Relaxed structures: TiCo2Mn

Films of TiCo2Mn with (110) faces were cut to different thicknesses. Each has the bulk's composition, and bare surfaces. The in-plane lattice was held at the bulk's, and all atoms relaxed.

The (110) surface of TiCo2Mn (Fm-3m), 4.0 Å film, spin-polarized, relaxed in LDA (Quantum ESPRESSO):
8
Lattice="4.0169 0 0 0 5.6808 0 0 0 15.007" pbc="T T F"
Ti 2.008 0 6.396
Mn 2.008 2.84 6.508
Co 0 1.547 6.729
Co 0 4.134 6.729
Co 2.008 1.294 8.278
Co 2.008 4.387 8.278
Mn 0 0 8.499
Ti 0 2.84 8.611

The (110) surface of TiCo2Mn (Fm-3m), 6.0 Å film, spin-polarized, relaxed in LDA (Quantum ESPRESSO):
12
Lattice="4.0169 0 0 0 5.6808 0 0 0 17.0139" pbc="T T F"
Ti 2.008 0 6.42
Mn 2.008 2.84 6.47
Co 0 1.416 6.689
Co 0 4.264 6.689
Mn 0 0 8.507
Co 2.008 1.339 8.507
Ti 0 2.84 8.507
Co 2.008 4.342 8.507
Co 0 1.416 10.325
Co 0 4.264 10.325
Mn 2.008 2.84 10.544
Ti 2.008 0 10.594

The (110) surface of TiCo2Mn (Fm-3m), 8.0 Å film, spin-polarized, relaxed in LDA (Quantum ESPRESSO):
16
Lattice="4.0169 0 0 0 5.6808 0 0 0 19.0209" pbc="T T F"
Ti 2.008 0 6.393
Mn 2.008 2.84 6.44
Co 0 1.424 6.704
Co 0 4.257 6.704
Mn 0 0 8.509
Co 2.008 1.388 8.473
Ti 0 2.84 8.534
Co 2.008 4.293 8.473
Ti 2.008 0 10.487
Co 0 1.453 10.548
Mn 2.008 2.84 10.512
Co 0 4.228 10.548
Co 2.008 1.417 12.317
Co 2.008 4.264 12.317
Mn 0 0 12.581
Ti 0 2.84 12.628
